Relaxed structures: RbK2LaBr6

Biaxial strain was applied to RbK2LaBr6 in the (0001) plane. Positive strain is tensile. Indices refer to the conventional cell of the ordered crystal (R3). The atoms and the rest of the lattice relaxed, so that the only stress is the imposed one.

RbK2LaBr6 (R3), relaxed in LDA (VASP):
{"group": "R3", "cell": {"a": 7.997, "c": 20.23}, "sites": [["Br", "9b", 0.0435, 0.3353, 0.1034], ["Br", "9b", 0.0651, 0.6836, 0.2687], ["K", "3a", 0, 0, 0.2033], ["K", "3a", 0, 0, 0.7187], ["La", "3a", 0, 0, 0.5092], ["Rb", "3a", 0, 0, 0.9942]]}

RbK2LaBr6 (R3), relaxed in N12 (VASP):
{"group": "R3", "cell": {"a": 8.2, "c": 21.781}, "sites": [["Br", "9b", 0.046, 0.3443, 0.1081], ["Br", "9b", 0.059, 0.6688, 0.2633], ["K", "3a", 0, 0, 0.2039], ["K", "3a", 0, 0, 0.7127], ["La", "3a", 0, 0, 0.5108], ["Rb", "3a", 0, 0, 0.0004]]}

RbK2LaBr6 (R3), relaxed in WC (SIESTA):
{"group": "R3", "cell": {"a": 8.22, "c": 20.568}, "sites": [["Br", "9b", 0.0018, 0.3809, 0.2291], ["Br", "9b", 0.0119, 0.7343, 0.3994], ["K", "3a", 0, 0, 0.2792], ["K", "3a", 0, 0, 0.793], ["La", "3a", 0, 0, 0.4922], ["Rb", "3a", 0, 0, 0.0082]]}

RbK2LaBr6 (R3), -1% biaxial strain in the (0001) plane, relaxed in r2SCAN (our DFT code):
{"group": "R3", "cell": {"a": 8.135, "c": 21.737}, "sites": [["Br", "9b", 0.0074, 0.7244, 0.4017], ["Br", "9b", 0.0078, 0.3761, 0.2267], ["K", "3a", 0, 0, 0.287], ["K", "3a", 0, 0, 0.7978], ["La", "3a", 0, 0, 0.4889], ["Rb", "3a", 0, 0, 0.9995]]}

RbK2LaBr6 (R3), -1% biaxial strain in the (0001) plane, relaxed in PBEsol (our DFT code):
{"group": "R3", "cell": {"a": 8.06, "c": 21.492}, "sites": [["Br", "9b", 0.0443, 0.3399, 0.1066], ["Br", "9b", 0.0587, 0.6729, 0.2649], ["K", "3a", 0, 0, 0.2031], ["K", "3a", 0, 0, 0.7135], ["La", "3a", 0, 0, 0.5107], ["Rb", "3a", 0, 0, 0.9999]]}

RbK2LaBr6 (R3), -1% biaxial strain in the (0001) plane, relaxed in LDA (VASP):
{"group": "R3", "cell": {"a": 7.919, "c": 20.577}, "sites": [["Br", "9b", 0.0024, 0.3765, 0.2294], ["Br", "9b", 0.0185, 0.7308, 0.3981], ["K", "3a", 0, 0, 0.2832], ["K", "3a", 0, 0, 0.7984], ["La", "3a", 0, 0, 0.4897], ["Rb", "3a", 0, 0, 0.0043]]}

RbK2LaBr6 (R3), -1% biaxial strain in the (0001) plane, relaxed in N12 (VASP):
{"group": "R3", "cell": {"a": 8.121, "c": 22.023}, "sites": [["Br", "9b", 0.0023, 0.7241, 0.4034], ["Br", "9b", 0.0107, 0.3785, 0.2251], ["K", "3a", 0, 0, 0.2884], ["K", "3a", 0, 0, 0.7971], ["La", "3a", 0, 0, 0.4886], ["Rb", "3a", 0, 0, 0.9984]]}

RbK2LaBr6 (R3), -1% biaxial strain in the (0001) plane, relaxed in WC (SIESTA):
{"group": "R3", "cell": {"a": 8.137, "c": 20.89}, "sites": [["Br", "9b", 0.0017, 0.3809, 0.2287], ["Br", "9b", 0.014, 0.7338, 0.3994], ["K", "3a", 0, 0, 0.2807], ["K", "3a", 0, 0, 0.7948], ["La", "3a", 0, 0, 0.4912], ["Rb", "3a", 0, 0, 0.0071]]}

RbK2LaBr6 (R3), -0.5% biaxial strain in the (0001) plane, relaxed in r2SCAN (our DFT code):
{"group": "R3", "cell": {"a": 8.176, "c": 21.583}, "sites": [["Br", "9b", 0.0073, 0.7253, 0.4016], ["Br", "9b", 0.0078, 0.3769, 0.2269], ["K", "3a", 0, 0, 0.2861], ["K", "3a", 0, 0, 0.7971], ["La", "3a", 0, 0, 0.4892], ["Rb", "3a", 0, 0, 0.0002]]}

RbK2LaBr6 (R3), -0.5% biaxial strain in the (0001) plane, relaxed in PBEsol (our DFT code):
{"group": "R3", "cell": {"a": 8.101, "c": 21.333}, "sites": [["Br", "9b", 0.0062, 0.7263, 0.4016], ["Br", "9b", 0.0067, 0.3783, 0.227], ["K", "3a", 0, 0, 0.2857], ["K", "3a", 0, 0, 0.7962], ["La", "3a", 0, 0, 0.4897], ["Rb", "3a", 0, 0, 0.0008]]}

RbK2LaBr6 (R3), -0.5% biaxial strain in the (0001) plane, relaxed in LDA (VASP):
{"group": "R3", "cell": {"a": 7.959, "c": 20.4}, "sites": [["Br", "9b", 0.0021, 0.3767, 0.2297], ["Br", "9b", 0.0177, 0.7313, 0.398], ["K", "3a", 0, 0, 0.2822], ["K", "3a", 0, 0, 0.7975], ["La", "3a", 0, 0, 0.4903], ["Rb", "3a", 0, 0, 0.0051]]}

RbK2LaBr6 (R3), -0.5% biaxial strain in the (0001) plane, relaxed in N12 (VASP):
{"group": "R3", "cell": {"a": 8.162, "c": 21.898}, "sites": [["Br", "9b", 0.046, 0.3443, 0.1081], ["Br", "9b", 0.0584, 0.6692, 0.2633], ["K", "3a", 0, 0, 0.2033], ["K", "3a", 0, 0, 0.7122], ["La", "3a", 0, 0, 0.5111], ["Rb", "3a", 0, 0, 0.0009]]}

RbK2LaBr6 (R3), -0.5% biaxial strain in the (0001) plane, relaxed in WC (SIESTA):
{"group": "R3", "cell": {"a": 8.178, "c": 20.726}, "sites": [["Br", "9b", 0.0018, 0.3809, 0.2289], ["Br", "9b", 0.0129, 0.734, 0.3994], ["K", "3a", 0, 0, 0.28], ["K", "3a", 0, 0, 0.7939], ["La", "3a", 0, 0, 0.4917], ["Rb", "3a", 0, 0, 0.0077]]}

RbK2LaBr6 (R3), +0.5% biaxial strain in the (0001) plane, relaxed in r2SCAN (our DFT code):
{"group": "R3", "cell": {"a": 8.258, "c": 21.275}, "sites": [["Br", "9b", 0.045, 0.3414, 0.1059], ["Br", "9b", 0.0602, 0.6736, 0.2653], ["K", "3a", 0, 0, 0.2042], ["K", "3a", 0, 0, 0.7156], ["La", "3a", 0, 0, 0.51], ["Rb", "3a", 0, 0, 0.9984]]}

RbK2LaBr6 (R3), +0.5% biaxial strain in the (0001) plane, relaxed in PBEsol (our DFT code):
{"group": "R3", "cell": {"a": 8.183, "c": 21.034}, "sites": [["Br", "9b", 0.0057, 0.7277, 0.4015], ["Br", "9b", 0.007, 0.3794, 0.2274], ["K", "3a", 0, 0, 0.2841], ["K", "3a", 0, 0, 0.7949], ["La", "3a", 0, 0, 0.4905], ["Rb", "3a", 0, 0, 0.0021]]}

RbK2LaBr6 (R3), +0.5% biaxial strain in the (0001) plane, relaxed in LDA (VASP):
{"group": "R3", "cell": {"a": 8.039, "c": 20.051}, "sites": [["Br", "9b", 0.0436, 0.3352, 0.1032], ["Br", "9b", 0.0654, 0.6827, 0.2688], ["K", "3a", 0, 0, 0.2041], ["K", "3a", 0, 0, 0.7197], ["La", "3a", 0, 0, 0.5087], ["Rb", "3a", 0, 0, 0.9935]]}

RbK2LaBr6 (R3), +0.5% biaxial strain in the (0001) plane, relaxed in N12 (VASP):
{"group": "R3", "cell": {"a": 8.244, "c": 21.64}, "sites": [["Br", "9b", 0.0472, 0.3449, 0.1077], ["Br", "9b", 0.0599, 0.669, 0.2635], ["K", "3a", 0, 0, 0.2044], ["K", "3a", 0, 0, 0.7135], ["La", "3a", 0, 0, 0.5106], ["Rb", "3a", 0, 0, 0.9998]]}

RbK2LaBr6 (R3), +0.5% biaxial strain in the (0001) plane, relaxed in WC (SIESTA):
{"group": "R3", "cell": {"a": 8.26, "c": 20.419}, "sites": [["Br", "9b", 0.0021, 0.381, 0.2293], ["Br", "9b", 0.0107, 0.7343, 0.3994], ["K", "3a", 0, 0, 0.2786], ["K", "3a", 0, 0, 0.7922], ["La", "3a", 0, 0, 0.4927], ["Rb", "3a", 0, 0, 0.0087]]}

RbK2LaBr6 (R3), +1% biaxial strain in the (0001) plane, relaxed in r2SCAN (our DFT code):
{"group": "R3", "cell": {"a": 8.299, "c": 21.126}, "sites": [["Br", "9b", 0.0065, 0.7276, 0.4013], ["Br", "9b", 0.0083, 0.379, 0.2277], ["K", "3a", 0, 0, 0.2835], ["K", "3a", 0, 0, 0.7951], ["La", "3a", 0, 0, 0.4903], ["Rb", "3a", 0, 0, 0.0023]]}

RbK2LaBr6 (R3), +1% biaxial strain in the (0001) plane, relaxed in PBEsol (our DFT code):
{"group": "R3", "cell": {"a": 8.223, "c": 20.887}, "sites": [["Br", "9b", 0.0053, 0.7283, 0.4014], ["Br", "9b", 0.0073, 0.3799, 0.2276], ["K", "3a", 0, 0, 0.2833], ["K", "3a", 0, 0, 0.7942], ["La", "3a", 0, 0, 0.4908], ["Rb", "3a", 0, 0, 0.0027]]}

RbK2LaBr6 (R3), +1% biaxial strain in the (0001) plane, relaxed in LDA (VASP):
{"group": "R3", "cell": {"a": 8.079, "c": 19.883}, "sites": [["Br", "9b", 0.0018, 0.377, 0.2304], ["Br", "9b", 0.015, 0.7323, 0.3979], ["K", "3a", 0, 0, 0.2795], ["K", "3a", 0, 0, 0.795], ["La", "3a", 0, 0, 0.4919], ["Rb", "3a", 0, 0, 0.0071]]}

RbK2LaBr6 (R3), +1% biaxial strain in the (0001) plane, relaxed in N12 (VASP):
{"group": "R3", "cell": {"a": 8.285, "c": 21.518}, "sites": [["Br", "9b", 0.0477, 0.3457, 0.1076], ["Br", "9b", 0.0607, 0.6692, 0.2636], ["K", "3a", 0, 0, 0.2048], ["K", "3a", 0, 0, 0.714], ["La", "3a", 0, 0, 0.5104], ["Rb", "3a", 0, 0, 0.9993]]}

RbK2LaBr6 (R3), +1% biaxial strain in the (0001) plane, relaxed in WC (SIESTA):
{"group": "R3", "cell": {"a": 8.301, "c": 20.274}, "sites": [["Br", "9b", 0.0477, 0.3357, 0.1039], ["Br", "9b", 0.0678, 0.6763, 0.2672], ["K", "3a", 0, 0, 0.2087], ["K", "3a", 0, 0, 0.722], ["La", "3a", 0, 0, 0.5068], ["Rb", "3a", 0, 0, 0.9909]]}

RbK2LaBr6 (R3), +1% biaxial strain in the (0001) plane, other dimensions held, relaxed in r2SCAN (our DFT code):
{"group": "R3", "cell": {"a": 8.299, "c": 21.426}, "sites": [["Br", "9b", 0.0053, 0.7269, 0.4019], ["Br", "9b", 0.0091, 0.3793, 0.227], ["K", "3a", 0, 0, 0.2849], ["K", "3a", 0, 0, 0.7956], ["La", "3a", 0, 0, 0.4899], ["Rb", "3a", 0, 0, 0.0011]]}

RbK2LaBr6 (R3), +1% biaxial strain in the (0001) plane, other dimensions held, relaxed in PBEsol (our DFT code):
{"group": "R3", "cell": {"a": 8.223, "c": 21.183}, "sites": [["Br", "9b", 0.0041, 0.7276, 0.402], ["Br", "9b", 0.0081, 0.3803, 0.2269], ["K", "3a", 0, 0, 0.2847], ["K", "3a", 0, 0, 0.7948], ["La", "3a", 0, 0, 0.4904], ["Rb", "3a", 0, 0, 0.0016]]}

RbK2LaBr6 (R3), +1% biaxial strain in the (0001) plane, other dimensions held, relaxed in LDA (VASP):
{"group": "R3", "cell": {"a": 8.079, "c": 20.226}, "sites": [["Br", "9b", 0.0026, 0.3768, 0.2294], ["Br", "9b", 0.013, 0.731, 0.3989], ["K", "3a", 0, 0, 0.2816], ["K", "3a", 0, 0, 0.7954], ["La", "3a", 0, 0, 0.4914], ["Rb", "3a", 0, 0, 0.0051]]}

RbK2LaBr6 (R3), +1% biaxial strain in the (0001) plane, other dimensions held, relaxed in N12 (VASP):
{"group": "R3", "cell": {"a": 8.285, "c": 21.767}, "sites": [["Br", "9b", 0.048, 0.3457, 0.1083], ["Br", "9b", 0.0602, 0.6681, 0.263], ["K", "3a", 0, 0, 0.2045], ["K", "3a", 0, 0, 0.7129], ["La", "3a", 0, 0, 0.5106], ["Rb", "3a", 0, 0, 0.9998]]}

RbK2LaBr6 (R3), +1% biaxial strain in the (0001) plane, other dimensions held, relaxed in WC (SIESTA):
{"group": "R3", "cell": {"a": 8.301, "c": 20.568}, "sites": [["Br", "9b", 0.0032, 0.3816, 0.2287], ["Br", "9b", 0.0089, 0.7339, 0.4001], ["K", "3a", 0, 0, 0.2794], ["K", "3a", 0, 0, 0.7919], ["La", "3a", 0, 0, 0.4926], ["Rb", "3a", 0, 0, 0.0078]]}
